Relaxed structures: In2O3

In In2O3, a fraction x of the In atoms was replaced by Ti. Every composition used one cell of 10 atoms with 4 of these sites, and the atoms and the lattice relaxed.

In2O3 (R-3c), relaxed in PBE (Quantum ESPRESSO):
{"group": "R-3c", "cell": {"a": 5.565, "c": 14.722}, "sites": [["In", "12c", 0, 0, 0.1427], ["O", "18e", 0, 0.2967, 0.75]]}

TiIn3O6 (R3), spin-polarized, relaxed in PBE (Quantum ESPRESSO):
{"group": "R3", "cell": {"a": 5.507, "c": 14.533}, "sites": [["In", "3a", 0, 0, 0.139], ["In", "3a", 0, 0, 0.3599], ["In", "3a", 0, 0, 0.8614], ["O", "9b", 0.0019, 0.3737, 0.9185], ["O", "9b", 0.0045, 0.7182, 0.7462], ["Ti", "3a", 0, 0, 0.6454]]}

TiInO3 (R3c), spin-polarized, unstable to distortion according to a learned potential, relaxed in PBE (Quantum ESPRESSO):
{"group": "R3c", "cell": {"a": 5.452, "c": 13.762}, "sites": [["In", "6a", 0, 0, 0.127], ["O", "18b", 0.0646, 0.3433, 0.4238], ["Ti", "6a", 0, 0, 0.3515]]}
